Hf3Nb3Pd4Al6 (Amm2)

Hf3Nb3Pd4Al6 was modelled from Hf3Pd2In3 (P-62m) by replacing In by Al, then replacing 50% of the Hf by Nb in an ordered pattern.

Our DFT code relaxed the cell in r2SCAN, with our DFT code's soft PAW datasets, plane waves to 500 eV, Gaussian smearing of 0.1 eV. A copy was also relaxed with the hybrid HSE06 (our DFT code) and the machine-learned potential PET-OMAD-S.

Computing times, on virtual CPUs of a shared AMD EPYC server
Method | k-points | One run
r2SCAN (our DFT code) | 5×5×5 | 2.4 min on 1 CPU
r2SCAN (VASP) | 5×5×5 | not given
r2SCAN+SOC (our DFT code) | 5×5×5 | 1.8 min on 4 CPUs
mBEEF (VASP) | 5×5×5 | not given
HSE06 (our DFT code) | 5×5×5 | 1.9 min on 8 CPUs
HSE12s (our DFT code) | 5×5×5 | 1.8 min on 8 CPUs
PET-OMAD-S | n/a | under 1 s on 1 CPU
One run is the wall time to compute the 16-atom cell from scratch, at fixed geometry with those k-points, plus any analysis of its bands, orbitals and charges, which differs between methods.

HSE06 tends to make a metal's bands too wide and its moments too large, so a GGA is often nearer to measurement. The density of states is a broadened average over interpolated bands, and can be 20% or more from the value at the Fermi level itself.

The crystal is orthorhombic (Amm2). Its primitive cell in POSCAR format:
Hf3Nb3Pd4Al6
1.0
0 -6.0438 0
-0.0135 0 7.3029
-6.3312 0 -3.6397
Pd Al Nb Hf
4 6 3 3
Direct
0.7482 0.666 0.333
0.2518 0.666 0.333
0.7482 0.333 0.666
0.2518 0.333 0.666
0.7434 0.2314 0.2314
0.2566 0.2314 0.2314
0.745 0.7682 0.0005
0.255 0.7682 0.0005
0.745 0.0005 0.7682
0.255 0.0005 0.7682
0 0.6201 0.6201
0.5 0.3834 0.9952
0.5 0.9952 0.3834
0.5 0.6012 0.6012
0 0.3983 0.0036
0 0.0036 0.3983

Method | Formation energy (eV/atom) | Volume per atom (Å³) | Bulk modulus (GPa) | Density of states within 0.4 eV of E_F (states/eV per atom)
r2SCAN | −0.410 | 17.48 | n/a | 0.54
HSE06 | −0.466 | 17.45 | n/a | 0.41
PET-OMAD-S | −0.405 | 17.20 | 143 | n/a

It has no band gap in r2SCAN. It has none in HSE06 or HSE12s either.

At 0 K, PET-OMAD-S finds no imaginary vibration in a supercell of 32 atoms. Its r2SCAN energy of mixing from Hf3Pd2Al3 and Nb3Pd2Al3 in the P-62m structure is +16 meV/atom.